Relaxed structures from a DFT study of Li on Ti's site in TiO2 (I41/amd)

They can include metastable forms and reference structures, such as a clean host or a free molecule. Learned potentials proposed many of the starting structures, and made any amorphous part.

A periodic cell (LiO48Ti23, charge -3), relaxed in r2SCAN:
72
Lattice="0 0 9.58 -7.5551 7.5551 0 -9.4438 -1.8888 4.79" pbc="T T T"
Ti -3.73 2.826 1.232
Ti -7.562 6.661 1.161
O -5.682 2.837 1.619
O -9.449 6.601 1.595
O -3.819 2.835 3.218
O -7.57 2.858 3.188
O -11.337 6.618 3.185
O -7.551 6.639 3.186
Ti -5.677 -0.935 3.59
Ti -5.667 2.829 3.585
Ti -9.44 6.609 3.602
Ti -9.44 2.764 3.655
O -9.438 0.942 3.794
O -5.687 0.94 4
O -1.917 0.959 3.996
O -13.217 4.72 4.003
O -5.675 4.727 3.999
O -9.439 4.764 3.968
O -9.449 -0.999 5.534
O -9.453 2.886 5.537
O -5.663 -0.947 5.582
O -13.242 2.838 5.582
O -5.667 2.838 5.589
O -9.461 6.627 5.566
Ti -9.437 4.671 5.949
Li -9.443 0.946 5.998
Ti -1.887 0.947 5.988
Ti -5.715 0.951 6.024
Ti -13.221 4.721 5.988
Ti -5.661 4.729 5.984
O -7.5 0.949 6.44
O -11.388 0.952 6.44
O -3.764 0.951 6.41
O -15.107 4.721 6.394
O -11.337 4.739 6.393
O -7.552 4.747 6.383
O -5.622 0.93 8.009
O -1.871 0.907 7.977
O -13.219 4.714 7.972
O -9.444 4.68 7.975
O -5.659 4.692 7.971
O -9.443 0.938 8.176
Ti -11.27 0.937 8.32
Ti -7.621 0.951 8.32
Ti -3.778 0.945 8.377
Ti -15.12 4.736 8.385
Ti -11.322 4.709 8.384
Ti -7.558 4.721 8.388
O -7.517 -0.949 8.79
O -11.354 2.837 8.791
O -7.518 2.817 8.786
O -3.739 2.835 8.792
O -11.306 6.603 8.791
O -7.539 6.566 8.757
O -7.535 0.94 10.411
O -3.793 0.939 10.381
O -11.361 0.951 10.409
O -15.099 4.72 10.364
O -11.357 4.725 10.364
O -7.551 4.707 10.355
Ti -7.587 -0.909 10.779
Ti -11.303 2.801 10.778
Ti -7.559 2.834 10.777
Ti -11.337 6.603 10.778
O -9.439 -0.966 11.143
O -9.451 2.863 11.146
O -5.663 -0.948 11.192
O -13.225 2.852 11.19
O -7.55 -0.978 12.765
O -11.337 2.855 12.766
Ti -9.45 -0.884 13.236
Ti -13.211 2.822 13.171

A periodic cell (LiO48Ti23, charge -1), relaxed in r2SCAN:
72
Lattice="0 0 9.58 -7.5551 7.5551 0 -9.4438 -1.8888 4.79" pbc="T T T"
Ti -3.726 2.83 1.248
Ti -7.559 6.341 1.269
O -5.68 2.819 1.636
O -9.39 6.744 1.584
O -7.572 2.825 3.21
O -3.823 2.788 3.244
O -11.317 6.601 3.171
O -7.546 6.568 3.222
Ti -5.659 -0.955 3.581
Ti -5.655 2.801 3.603
Ti -9.45 6.665 3.608
Ti -9.442 2.889 3.668
O -9.427 0.835 3.756
O -9.441 4.751 3.934
O -5.72 0.911 4.001
O -1.911 0.964 3.972
O -13.178 4.715 4.011
O -5.662 4.703 4.008
O -9.494 -0.062 4.937
O -9.428 2.901 5.519
O -9.471 6.613 5.543
O -5.672 -0.958 5.58
O -13.301 2.838 5.592
O -5.691 2.825 5.606
Ti -5.74 0.921 6.025
Ti -1.965 0.976 5.951
Ti -13.219 4.719 5.985
Ti -9.453 4.704 5.966
Ti -5.64 4.685 5.987
Li -9.454 1.216 6.302
O -3.8 0.959 6.378
O -11.331 4.723 6.396
O -15.143 4.795 6.384
O -7.552 4.764 6.432
O -11.398 1.047 6.486
O -7.519 0.958 6.477
O -1.895 0.797 7.897
O -5.623 0.925 8.018
O -13.219 4.69 7.964
O -9.437 4.724 7.979
O -5.674 4.722 8.002
O -9.444 0.948 8.239
Ti -7.612 0.916 8.332
Ti -11.292 0.977 8.351
Ti -3.79 0.955 8.376
Ti -7.547 4.648 8.371
Ti -15.097 4.705 8.386
Ti -11.323 4.717 8.397
O -7.51 -0.975 8.764
O -7.528 2.829 8.814
O -3.71 2.831 8.79
O -11.363 2.854 8.818
O -11.338 6.6 8.797
O -7.538 6.616 8.959
O -7.485 0.891 10.411
O -11.405 0.953 10.421
O -3.766 0.952 10.372
O -15.087 4.694 10.355
O -11.258 4.727 10.389
O -7.607 4.619 10.453
Ti -7.51 -0.99 10.74
Ti -7.543 2.675 10.842
Ti -11.301 2.815 10.805
Ti -11.303 6.622 10.761
O -9.43 -0.95 11.046
O -5.623 -0.953 11.163
O -9.45 2.731 11.192
O -13.23 2.853 11.208
O -7.522 -1.096 12.699
O -11.335 2.857 12.789
Ti -9.45 -1.099 12.956
Ti -13.205 2.819 13.191

A periodic cell (LiO48Ti23, charge +1, atomic moments summing to 1.7 μB), relaxed in r2SCAN:
72
Lattice="0 0 9.58 -7.5551 7.5551 0 -9.4438 -1.8888 4.79" pbc="T T T"
Ti -3.781 2.829 1.227
Ti -7.555 6.427 1.265
O -5.707 2.865 1.644
O -9.412 6.787 1.58
O -7.599 2.789 3.219
O -3.809 2.846 3.239
O -11.323 6.626 3.155
O -7.543 6.617 3.217
Ti -5.649 -0.968 3.574
Ti -5.669 2.835 3.582
Ti -9.448 6.611 3.607
Ti -9.472 2.775 3.69
O -9.459 4.75 3.948
O -9.527 0.857 3.958
O -5.675 0.931 3.968
O -1.853 0.987 3.968
O -13.192 4.72 4
O -5.691 4.711 4.031
O -9.479 6.649 5.543
O -5.667 -0.949 5.57
O -13.235 2.826 5.581
O -5.839 2.799 5.608
O -9.353 2.924 5.554
O -8.62 -0.663 5.757
Ti -5.488 0.937 5.921
Ti -1.864 0.989 5.895
Li -9.716 1.212 5.983
Ti -13.193 4.694 5.986
Ti -9.44 4.722 5.957
Ti -5.675 4.673 6.011
O -7.849 0.207 6.193
O -3.763 1.002 6.33
O -11.427 0.859 6.422
O -15.109 4.728 6.401
O -11.326 4.726 6.393
O -7.561 4.827 6.446
O -5.841 0.96 7.778
O -1.952 0.916 7.934
O -9.358 1.018 8.015
O -13.219 4.688 7.969
O -9.439 4.8 7.994
O -5.692 4.792 8.005
Ti -11.28 0.972 8.284
Ti -3.802 0.959 8.385
Ti -15.087 4.703 8.401
Ti -11.319 4.72 8.386
Ti -7.572 4.749 8.385
Ti -7.636 0.974 8.57
O -7.519 -0.957 8.813
O -11.317 2.849 8.779
O -3.856 2.828 8.773
O -7.532 2.894 8.832
O -11.408 6.633 8.761
O -7.571 6.785 8.989
O -3.88 0.95 10.324
O -7.569 0.939 10.429
O -11.327 0.965 10.368
O -15.093 4.695 10.388
O -11.295 4.745 10.37
O -7.618 4.703 10.441
Ti -7.465 -1.036 10.775
Ti -11.322 2.822 10.778
Ti -11.288 6.619 10.755
Ti -7.6 2.806 10.87
O -9.439 -0.933 11.125
O -5.642 -0.955 11.164
O -13.246 2.792 11.186
O -9.466 2.825 11.188
O -7.545 -0.983 12.736
O -11.352 2.818 12.775
Ti -9.476 -0.864 12.984
Ti -13.224 2.822 13.171

A periodic cell (LiO48Ti23, atomic moments summing to 0.9 μB), relaxed in r2SCAN:
72
Lattice="0 0 9.58 -7.5551 7.5551 0 -9.4438 -1.8888 4.79" pbc="T T T"
Ti -3.726 2.83 1.255
Ti -7.548 6.335 1.28
O -5.689 2.805 1.649
O -9.379 6.788 1.58
O -7.586 2.746 3.225
O -3.819 2.816 3.244
O -11.312 6.621 3.169
O -7.544 6.594 3.219
Ti -5.64 -0.953 3.601
Ti -5.658 2.797 3.61
Ti -9.442 3.02 3.637
Ti -9.444 6.723 3.602
O -9.446 0.797 3.748
O -9.422 4.805 3.918
O -5.709 0.911 4.017
O -1.927 0.987 3.996
O -13.173 4.714 4.013
O -5.697 4.695 4.01
O -9.459 0.096 4.874
O -9.425 2.932 5.487
O -9.5 6.623 5.546
O -5.658 -0.96 5.584
O -13.29 2.837 5.604
O -5.698 2.82 5.615
Ti -5.761 0.922 6.031
Ti -1.998 0.982 5.968
Ti -13.213 4.717 5.992
Ti -9.452 4.729 5.996
Ti -5.634 4.681 6
Li -9.462 1.314 6.347
O -3.809 0.95 6.399
O -11.332 4.72 6.409
O -15.146 4.807 6.385
O -7.546 4.772 6.443
O -7.55 0.901 6.469
O -11.38 0.997 6.477
O -1.877 0.877 7.934
O -5.645 0.946 8.019
O -13.22 4.687 7.971
O -9.433 4.711 7.981
O -5.668 4.718 8.009
O -9.452 0.965 8.238
Ti -7.631 0.898 8.338
Ti -11.3 0.994 8.352
Ti -3.82 0.963 8.394
Ti -7.541 4.623 8.38
Ti -15.091 4.69 8.395
Ti -11.328 4.724 8.405
O -7.499 -0.982 8.781
O -7.522 2.816 8.82
O -3.723 2.833 8.806
O -11.367 2.856 8.829
O -11.328 6.607 8.795
O -7.544 6.607 8.943
O -11.365 0.95 10.437
O -7.537 0.875 10.418
O -3.796 0.951 10.376
O -15.048 4.682 10.358
O -11.255 4.735 10.396
O -7.59 4.618 10.46
Ti -7.46 -1 10.734
Ti -7.549 2.666 10.844
Ti -11.299 2.813 10.807
Ti -11.284 6.623 10.765
O -9.434 -1.086 11.031
O -5.621 -0.966 11.178
O -13.217 2.838 11.222
O -9.446 2.78 11.189
O -7.541 -1.04 12.724
O -11.317 2.815 12.805
Ti -9.444 -1.198 12.865
Ti -13.207 2.817 13.202

A periodic cell (LiO48Ti23, charge +2, atomic moments summing to 2.5 μB), relaxed in r2SCAN:
72
Lattice="0 0 9.58 -7.5551 7.5551 0 -9.4438 -1.8888 4.79" pbc="T T T"
Ti -3.795 2.843 1.245
Ti -7.551 6.4 1.283
O -9.405 6.806 1.573
O -5.724 2.871 1.661
O -7.615 2.703 3.238
O -3.806 2.853 3.246
O -11.318 6.632 3.152
O -7.543 6.603 3.218
Ti -5.638 -0.961 3.578
Ti -5.665 2.83 3.591
Ti -9.445 6.656 3.597
Ti -9.479 2.909 3.662
O -9.576 0.841 3.903
O -9.463 4.779 3.93
O -5.634 0.928 3.979
O -1.849 1.001 3.969
O -13.188 4.723 3.993
O -5.704 4.703 4.033
O -9.345 2.942 5.525
O -9.491 6.656 5.538
O -5.662 -0.95 5.571
O -13.251 2.833 5.587
O -5.822 2.79 5.62
O -8.632 -0.659 5.753
Ti -5.461 0.933 5.929
Ti -1.868 1.003 5.877
Li -9.734 1.248 5.986
Ti -13.192 4.699 5.993
Ti -9.437 4.736 5.971
Ti -5.668 4.666 6.01
O -7.845 0.237 6.11
O -11.436 0.875 6.413
O -3.737 0.988 6.363
O -15.112 4.733 6.402
O -11.323 4.721 6.393
O -7.555 4.822 6.446
O -5.829 0.947 7.789
O -9.36 1.016 7.991
O -1.92 1.009 8.002
O -13.217 4.698 7.972
O -9.435 4.783 7.989
O -5.687 4.777 8.008
Ti -11.268 0.996 8.274
Ti -3.849 0.975 8.415
Ti -15.08 4.698 8.403
Ti -11.32 4.73 8.385
Ti -7.569 4.71 8.379
Ti -7.653 0.969 8.563
O -7.52 -0.966 8.814
O -3.868 2.832 8.783
O -11.321 2.857 8.785
O -7.519 2.873 8.841
O -11.36 6.645 8.757
O -7.563 6.729 8.972
O -3.914 0.957 10.34
O -7.615 0.923 10.426
O -11.297 0.968 10.372
O -15.074 4.69 10.393
O -11.304 4.752 10.371
O -7.62 4.685 10.451
Ti -7.453 -1.041 10.756
Ti -11.326 2.826 10.765
Ti -11.283 6.621 10.754
Ti -7.607 2.78 10.873
O -9.444 -1.042 11.112
O -5.645 -0.964 11.17
O -13.234 2.797 11.196
O -9.473 2.872 11.185
O -7.561 -0.912 12.76
O -11.342 2.763 12.802
Ti -9.474 -1.003 12.943
Ti -13.24 2.826 13.178

A periodic cell (LiO96Ti47, charge -3), relaxed in r2SCAN:
144
Lattice="0 -7.5551 9.58 0 7.5551 9.58 -11.3326 -7.5551 0" pbc="T T T"
O -3.778 -2.833 0.79
Ti -7.616 -4.721 1.234
Ti 0 -0.892 1.158
O -5.647 -4.721 1.616
O -1.895 -0.958 1.605
O -7.518 -4.723 3.213
O -3.763 -4.721 3.195
O -3.78 -0.943 3.186
O 0 -0.934 3.187
Ti -9.514 -4.719 3.517
Ti -9.456 -8.492 3.592
Ti -5.68 -4.721 3.584
Ti -5.667 -0.943 3.595
Ti -1.878 -0.939 3.593
O -9.42 -6.614 3.995
O -5.649 -6.614 4.006
O -5.65 -2.829 4.006
O -1.886 -2.831 4.002
O -1.913 0.941 3.995
O -9.433 -8.492 5.578
O -9.402 -4.721 5.602
O -5.66 -4.721 5.593
O -1.88 -4.721 5.591
O -5.667 -0.944 5.586
O -1.9 -0.937 5.578
O -1.932 2.833 5.602
Ti -9.472 -10.377 5.998
Ti -9.442 -6.584 5.972
Ti -5.653 -6.608 5.994
Ti -9.442 -2.86 5.973
Ti -5.653 -2.836 5.994
Ti -1.859 -2.823 5.999
Ti -1.889 0.971 5.973
O -7.545 -6.621 6.396
O -3.773 -6.611 6.399
O -7.545 -2.822 6.396
O -3.773 -2.831 6.399
O 0 -2.798 6.371
O -3.788 0.934 6.396
O 0.001 0.957 6.375
O 0 4.71 6.375
O -9.44 -10.361 7.979
O -9.436 -6.601 7.968
O -5.662 -6.607 7.98
O -1.892 -6.635 7.979
O -9.436 -2.842 7.967
O -5.663 -2.835 7.98
O -1.893 -2.807 7.979
O -5.669 0.948 7.98
O -1.896 0.954 7.967
O -1.896 4.714 7.968
Ti -7.568 -10.396 8.389
Ti -7.56 -6.609 8.379
Ti -3.766 -6.6 8.389
Ti -7.559 -2.832 8.379
Ti -3.765 -2.842 8.389
Ti -3.775 0.946 8.379
Ti 0 0.935 8.387
Ti -7.569 0.956 8.389
Ti -0.001 4.732 8.387
Ti -0.002 -6.543 8.465
Ti 0.001 -2.901 8.465
O -11.331 -12.276 8.583
O -11.331 -8.466 8.76
O -7.548 -8.496 8.791
O -3.783 -8.501 8.791
O -11.331 -4.721 8.777
O -7.549 -4.721 8.788
O -3.764 -4.721 8.789
O -11.33 -0.977 8.759
O -7.548 -0.946 8.79
O -3.783 -0.941 8.79
O -3.781 2.834 8.789
O -0.002 -6.66 10.335
O -0.001 -2.783 10.336
O -7.542 -10.382 10.373
O -7.556 -6.609 10.37
O -3.791 -6.616 10.373
O -7.556 -2.833 10.37
O -3.79 -2.827 10.373
O -7.544 0.939 10.373
O -3.778 0.945 10.37
O -0.001 0.958 10.358
O -0.002 4.709 10.358
Ti -11.331 -8.552 10.738
Ti -7.559 -8.5 10.779
Ti -3.772 -8.499 10.779
Ti -7.545 -4.722 10.79
Ti -3.716 -4.723 10.814
Li 0.001 -4.721 10.784
Ti -7.559 -0.943 10.779
Ti -3.772 -0.946 10.779
Ti -3.787 2.833 10.79
Ti 0.001 2.833 10.761
O -9.395 -12.274 11.221
O -9.438 -8.486 11.185
O -5.666 -8.499 11.189
O -9.445 -4.721 11.19
O -5.686 -4.721 11.195
O -1.937 -4.722 11.221
O -9.438 -0.957 11.184
O -5.666 -0.944 11.189
O -1.895 -0.931 11.185
O -1.888 2.833 11.19
O -7.552 -8.5 12.766
O -7.57 -4.721 12.775
O -3.814 -4.722 12.793
O 0 -0.953 12.768
O -7.552 -0.943 12.766
O -3.78 -0.944 12.766
O 0 2.833 12.771
O 0 -4.721 12.97
Ti -1.821 -4.722 13.097
Ti -9.456 -8.502 13.173
Ti -9.449 -4.72 13.18
Ti -5.654 -4.721 13.164
Ti -5.667 -0.943 13.174
Ti -1.878 -0.949 13.172
Ti -1.885 2.834 13.18
O -9.419 -10.384 13.575
O -9.445 -6.612 13.582
O -5.681 -6.614 13.586
O -9.445 -2.831 13.583
O -5.681 -2.829 13.586
O -1.912 -2.829 13.575
O -1.886 0.943 13.583
O -9.434 -8.505 15.158
O -9.453 -4.722 15.171
O -5.673 -4.722 15.172
O -1.9 -0.95 15.158
O -5.667 -0.944 15.167
Ti -9.471 -6.621 15.579
Ti -5.678 -6.608 15.574
Ti -1.889 -2.859 15.552
Ti -5.678 -2.836 15.574
Ti -1.859 0.933 15.577
O -7.559 -6.611 15.979
O -7.56 -2.832 15.979
O -3.788 -2.822 15.976
O 0 0.911 15.95
O -9.439 -6.635 17.559
O -5.669 -2.835 17.56
Ti -3.774 -2.832 17.959
O -7.567 -4.721 18.37

A periodic cell (LiO96Ti47, charge -1), relaxed in r2SCAN:
144
Lattice="0 -7.5551 9.58 0 7.5551 9.58 -11.3326 -7.5551 0" pbc="T T T"
O -3.722 -2.826 0.803
Ti -7.631 -4.728 1.235
O -5.655 -4.715 1.602
O -1.847 -0.831 1.602
O -7.517 -4.739 3.218
O -3.77 -4.718 3.183
O -3.766 -0.958 3.177
O 0.001 -0.978 3.229
Ti -9.433 -8.49 3.627
Ti -9.498 -4.733 3.555
Ti -5.686 -4.725 3.579
Ti -5.667 -0.957 3.589
Ti -1.899 -0.927 3.624
O -9.414 -6.617 4.023
O -5.652 -6.625 3.993
O -5.648 -2.836 4.003
O -1.884 -2.835 3.981
O -1.917 0.941 4.023
O -9.451 -8.509 5.588
O -9.411 -4.721 5.642
O -5.687 -4.727 5.582
O -1.913 -4.733 5.562
O -5.659 -0.955 5.579
O -1.88 -0.952 5.589
O -1.924 2.836 5.643
Ti -9.455 -10.411 5.983
Ti -9.432 -6.595 5.991
Ti -5.677 -6.615 5.97
Ti -9.421 -2.86 5.98
Ti -5.654 -2.846 5.989
Ti -1.873 -2.844 5.982
Ti -5.653 0.938 5.972
Ti -1.899 0.968 5.991
O -7.554 -6.635 6.402
O -3.802 -6.601 6.361
O 0 -2.892 6.369
O -7.551 -2.817 6.412
O -3.776 -2.848 6.391
O -3.778 0.918 6.401
O 0.001 0.954 6.388
O 0.001 4.738 6.423
O -1.907 -6.749 7.882
O -9.445 -10.369 7.96
O -9.44 -6.605 7.985
O -5.661 -6.605 7.972
O -5.661 -2.855 7.982
O -9.451 -2.797 7.998
O -1.886 -2.816 7.964
O -5.67 0.949 7.972
O -1.892 0.953 7.985
O -1.881 4.759 7.998
Ti -0.001 0.947 8.349
Ti -7.563 -10.41 8.383
Ti -7.549 -6.615 8.391
Ti -3.776 -6.604 8.367
Ti -11.331 -2.87 8.365
Ti -3.766 -2.857 8.382
Ti -7.548 -2.831 8.393
Ti 0.001 -2.797 8.42
Ti -7.558 0.95 8.369
Ti -3.785 0.939 8.391
O -11.319 -12.388 8.517
O 0 -0.933 8.722
O -7.55 -8.504 8.781
O -3.809 -8.502 8.794
O -11.33 -4.716 8.796
O -7.554 -4.72 8.789
O -3.712 -4.737 8.771
O -3.779 -0.95 8.781
O -7.521 -0.947 8.794
O -3.778 2.835 8.789
O -11.331 -0.93 8.959
O -0.027 -5.707 9.697
O -11.329 -10.366 10.275
O -0.003 0.897 10.344
O -7.536 -10.395 10.36
O -7.547 -6.619 10.37
O -3.78 -6.608 10.358
O -7.61 -2.826 10.383
O -3.807 -2.84 10.358
O -7.552 0.945 10.358
O -3.787 0.935 10.37
O -0.003 4.632 10.445
Ti -7.545 -8.514 10.763
Ti -3.768 -8.484 10.772
Ti -7.53 -4.725 10.782
Ti -3.706 -4.727 10.816
Ti -3.789 -0.959 10.763
Ti -0.002 -1.034 10.754
Ti -7.566 -0.93 10.772
Ti -0.001 2.689 10.819
Ti -3.804 2.829 10.782
Ti 0 6.355 10.861
Li -0.001 -4.474 11.087
O -9.438 -8.521 11.165
O -5.65 -8.502 11.176
O -9.448 -4.762 11.178
O -5.68 -4.714 11.183
O -1.896 -0.972 11.164
O -5.683 -0.946 11.177
O -9.484 -0.836 11.182
O -1.887 2.793 11.177
O -9.4 -12.257 11.266
O -1.938 -4.681 11.268
O -7.545 -8.529 12.748
O -3.788 -0.971 12.748
O -0.001 -0.987 12.745
O -7.563 -4.719 12.764
O -3.819 -4.749 12.799
O -7.566 -0.96 12.758
O -0.001 2.786 12.773
O -0.001 -4.732 13.018
Ti -9.442 -8.531 13.147
Ti -1.841 -4.725 13.136
Ti -1.893 -0.973 13.149
Ti -9.429 -4.725 13.158
Ti -5.652 -4.727 13.162
Ti -5.667 -0.957 13.169
Ti -1.907 2.835 13.159
O -9.415 -6.632 13.532
O -1.917 0.924 13.53
O -9.415 -10.398 13.591
O -5.684 -6.627 13.575
O -9.448 -2.839 13.559
O -5.68 -2.837 13.583
O -1.921 -2.842 13.592
O -9.426 -8.515 15.131
O -9.418 -4.734 15.142
O -1.907 -0.96 15.132
O -5.647 -4.728 15.164
O -5.674 -0.954 15.158
Ti -9.397 -6.636 15.501
Ti -1.933 0.926 15.499
Ti -1.909 -2.853 15.564
Ti -5.675 -2.845 15.568
O 0.001 0.924 15.821
O -7.531 -6.602 15.943
O -7.554 -2.848 15.97
O -3.781 -2.818 15.993
O -9.425 -6.747 17.467
O -5.671 -2.854 17.564
Ti -0.002 0.793 17.74
Ti -3.784 -2.831 17.975
O -7.616 -4.736 18.353

A periodic cell (LiO96Ti47, charge +1, atomic moments summing to 1.7 μB), relaxed in r2SCAN:
144
Lattice="0 -7.5551 9.58 0 7.5551 9.58 -11.3326 -7.5551 0" pbc="T T T"
O -3.693 -2.816 0.796
O -10.492 -6.32 0.977
Ti -7.333 -4.713 1.145
O -9.714 -5.445 1.38
O -5.611 -4.666 1.551
O -1.866 -0.802 1.603
O -7.705 -4.696 2.999
O -11.328 -8.472 3.217
O -3.808 -4.698 3.182
O -3.779 -0.933 3.177
Ti -9.431 -8.484 3.619
Ti -5.675 -4.697 3.603
Ti -1.9 -0.9 3.612
Ti -9.521 -4.682 3.823
O -9.416 -6.602 4.047
O -5.738 -6.582 3.967
O -5.727 -2.827 3.983
O -1.882 -2.807 3.977
O -1.871 0.979 4.013
O -5.729 -4.702 5.54
O -9.458 -8.502 5.608
O -1.924 -4.707 5.562
O -5.661 -0.94 5.572
O -1.92 -0.922 5.579
O -1.866 2.86 5.616
O -9.496 -4.691 5.673
Ti -9.492 -10.395 5.998
Ti -9.46 -6.655 6.031
Ti -5.719 -6.606 5.968
Ti -5.667 -2.806 5.997
Ti -1.889 -2.803 5.983
Ti -9.441 -2.733 6.04
Ti -1.9 0.997 5.986
O -7.582 -6.599 6.402
O -3.833 -6.562 6.354
O -7.573 -2.81 6.42
O -3.799 -2.842 6.387
O -0.021 -2.842 6.365
O -0.014 0.932 6.398
O -3.781 0.963 6.39
O -0.015 4.79 6.438
O -1.946 -6.684 7.916
O -9.475 -10.428 7.966
O -9.457 -6.615 7.997
O -5.694 -6.593 7.955
O -5.676 -2.841 7.978
O -1.901 -2.826 7.966
O -9.468 -2.737 8.022
O -5.67 0.95 7.966
O -1.907 0.98 7.982
O -1.897 4.791 7.993
Ti -7.591 -10.385 8.362
Ti -7.568 -6.603 8.403
Ti -3.816 -6.599 8.38
Ti -0.021 -2.915 8.437
Ti -7.557 -2.833 8.401
Ti -3.777 -2.848 8.387
Ti -7.555 0.931 8.353
Ti -3.791 0.941 8.392
Ti -0.031 0.911 8.369
Ti -0.033 4.727 8.377
O -0.102 -4.815 8.716
O -0.04 -0.939 8.74
O -7.565 -8.506 8.793
O -3.829 -8.491 8.787
O -7.584 -4.715 8.795
O -3.761 -4.726 8.786
O -7.54 -0.936 8.796
O -3.787 -0.943 8.784
O -3.775 2.847 8.79
O -0.001 2.876 8.788
O -0.024 6.775 8.988
O -11.22 -10.346 10.314
O -0.004 0.932 10.347
O -7.691 -10.419 10.37
O -7.529 -6.613 10.375
O -3.861 -6.613 10.356
O -7.567 -2.826 10.384
O -3.774 -2.836 10.369
O -7.552 0.955 10.362
O -3.779 0.951 10.371
O -0.047 4.675 10.428
Ti -11.325 -8.571 10.743
Ti -3.667 2.843 10.749
Ti -7.564 -8.51 10.776
Ti -3.779 -8.484 10.774
Ti -11.291 -4.833 10.789
Ti -7.523 -4.723 10.795
Ti -3.743 -4.729 10.804
Li -0.266 -4.478 10.767
Ti -3.772 -0.95 10.767
Ti -7.544 -0.947 10.782
Ti -0.016 6.394 10.835
O -5.674 -8.569 11.174
O -9.441 -8.447 11.188
O -1.952 -4.848 11.232
O -9.443 -4.729 11.18
O -5.675 -4.708 11.203
O -1.888 -0.966 11.169
O -9.455 -0.932 11.194
O -5.67 -0.941 11.178
O -1.87 2.804 11.191
O -11.24 -12.199 12.826
O -11.33 -8.505 12.76
O -7.556 -8.466 12.758
O -7.563 -4.701 12.769
O -3.788 -4.677 12.812
O -7.562 -0.939 12.762
O -3.784 -0.931 12.758
O -0.001 2.824 12.77
Ti -1.819 -4.71 13.099
Ti -9.454 -8.47 13.156
Ti -5.679 -8.487 13.16
Ti -9.433 -4.693 13.165
Ti -5.641 -4.698 13.173
Ti -5.66 -0.938 13.166
Ti -1.879 -0.949 13.153
Ti -1.887 2.862 13.196
O -1.917 0.955 13.548
O -9.383 -10.34 13.635
O -9.431 -6.591 13.571
O -5.664 -6.601 13.574
O -9.461 -2.814 13.575
O -5.692 -2.811 13.59
O -1.884 -2.828 13.575
O -1.922 -0.933 15.137
O -9.471 -8.457 15.178
O -9.429 -4.706 15.155
O -5.68 -4.706 15.172
O -5.672 -0.923 15.154
Ti -9.392 -6.577 15.54
Ti -5.64 -6.593 15.548
Ti -1.992 0.937 15.511
Ti -5.691 -2.825 15.574
Ti -1.918 -2.834 15.556
O -7.542 -6.611 15.949
O -0.026 0.986 15.889
O -7.572 -2.805 15.978
O -3.791 -2.824 15.982
O -9.444 -6.619 17.515
O -5.686 -2.836 17.57
Ti -0.046 1.017 17.731
Ti -3.8 -2.81 17.965
O -7.554 -4.73 18.337
